Relaxed structures: Ir8Co

In Ir8Co, every Co atom was replaced by Fe or Pt. Each began in the structure of Ir8Co, and the atoms and the lattice relaxed within its symmetry.

Ir8Co (I4/mmm), relaxed in HSE06:
{"group": "I4/mmm", "cell": {"a": 8.035, "c": 3.79}, "sites": [["Co", "2a", 0, 0, 0], ["Ir", "8h", 0.1655, 0.1655, 0.5], ["Ir", "8i", 0, 0.3321, 0]]}

Ir8Fe (I4/mmm), spin-polarized, relaxed in PBEsol:
{"group": "I4/mmm", "cell": {"a": 8.063, "c": 3.802}, "sites": [["Fe", "2a", 0, 0, 0], ["Ir", "8h", 0.1647, 0.1647, 0.5], ["Ir", "8i", 0, 0.3316, 0]]}

Ir8Pt (I4/mmm), relaxed in PBEsol:
{"group": "I4/mmm", "cell": {"a": 8.148, "c": 3.839}, "sites": [["Ir", "8h", 0.1695, 0.1695, 0.5], ["Ir", "8i", 0, 0.3358, 0], ["Pt", "2a", 0, 0, 0]]}

Ir8Pt (I4/mmm), relaxed in HSE06:
{"group": "I4/mmm", "cell": {"a": 8.14, "c": 3.832}, "sites": [["Ir", "8h", 0.1699, 0.1699, 0.5], ["Ir", "8i", 0, 0.3362, 0], ["Pt", "2a", 0, 0, 0]]}
